Relaxed structures: Ta3N5

Biaxial strain was applied to Ta3N5 in the (100) plane. Positive strain is tensile. The atoms and the rest of the lattice relaxed, so that the only stress is the imposed one.

Ta3N5 (Cmcm), -0.5% biaxial strain in the (100) plane, relaxed in r2SCAN (VASP):
{"group": "Cmcm", "cell": {"a": 3.898, "b": 10.226, "c": 10.258}, "sites": [["N", "4c", 0, 0.2374, 0.25], ["N", "8f", 0, 0.0471, 0.6192], ["N", "8f", 0, 0.3091, 0.5737], ["Ta", "4c", 0, 0.1977, 0.75], ["Ta", "8f", 0, 0.1337, 0.0602]]}

Ta3N5 (Cmcm), -0.5% biaxial strain in the (100) plane, relaxed in PBEsol (VASP):
{"group": "Cmcm", "cell": {"a": 3.902, "b": 10.172, "c": 10.192}, "sites": [["N", "4c", 0, 0.2364, 0.25], ["N", "8f", 0, 0.0472, 0.6205], ["N", "8f", 0, 0.31, 0.5728], ["Ta", "4c", 0, 0.2, 0.75], ["Ta", "8f", 0, 0.1342, 0.0595]]}

Ta3N5 (Cmcm), +0.5% biaxial strain in the (100) plane, relaxed in r2SCAN (VASP):
{"group": "Cmcm", "cell": {"a": 3.862, "b": 10.328, "c": 10.361}, "sites": [["N", "4c", 0, 0.2366, 0.25], ["N", "8f", 0, 0.047, 0.6184], ["N", "8f", 0, 0.307, 0.5744], ["Ta", "4c", 0, 0.1959, 0.75], ["Ta", "8f", 0, 0.133, 0.0597]]}

Ta3N5 (Cmcm), +0.5% biaxial strain in the (100) plane, relaxed in PBEsol (VASP):
{"group": "Cmcm", "cell": {"a": 3.865, "b": 10.274, "c": 10.295}, "sites": [["N", "4c", 0, 0.2353, 0.25], ["N", "8f", 0, 0.047, 0.6196], ["N", "8f", 0, 0.3077, 0.5736], ["Ta", "4c", 0, 0.198, 0.75], ["Ta", "8f", 0, 0.1334, 0.0591]]}

Ta3N5 (Cmcm), +1% biaxial strain in the (100) plane, relaxed in r2SCAN (VASP):
{"group": "Cmcm", "cell": {"a": 3.844, "b": 10.38, "c": 10.413}, "sites": [["N", "4c", 0, 0.2363, 0.25], ["N", "8f", 0, 0.0469, 0.618], ["N", "8f", 0, 0.306, 0.5747], ["Ta", "4c", 0, 0.195, 0.75], ["Ta", "8f", 0, 0.1326, 0.0594]]}

Ta3N5 (Cmcm), +1% biaxial strain in the (100) plane, relaxed in PBEsol (VASP):
{"group": "Cmcm", "cell": {"a": 3.847, "b": 10.325, "c": 10.346}, "sites": [["N", "4c", 0, 0.2348, 0.25], ["N", "8f", 0, 0.0469, 0.6192], ["N", "8f", 0, 0.3066, 0.574], ["Ta", "4c", 0, 0.197, 0.75], ["Ta", "8f", 0, 0.133, 0.0588]]}

Ta3N5 (Cmcm), +1% biaxial strain in the (100) plane, other dimensions held, relaxed in r2SCAN (VASP):
{"group": "Cmcm", "cell": {"a": 3.88, "b": 10.38, "c": 10.413}, "sites": [["N", "4c", 0, 0.2371, 0.25], ["N", "8f", 0, 0.047, 0.6179], ["N", "8f", 0, 0.3068, 0.5747], ["Ta", "4c", 0, 0.1958, 0.75], ["Ta", "8f", 0, 0.1329, 0.0595]]}

Ta3N5 (Cmcm), +1% biaxial strain in the (100) plane, other dimensions held, relaxed in PBEsol (VASP):
{"group": "Cmcm", "cell": {"a": 3.884, "b": 10.325, "c": 10.346}, "sites": [["N", "4c", 0, 0.2358, 0.25], ["N", "8f", 0, 0.047, 0.6191], ["N", "8f", 0, 0.3074, 0.5739], ["Ta", "4c", 0, 0.1978, 0.75], ["Ta", "8f", 0, 0.1333, 0.0589]]}
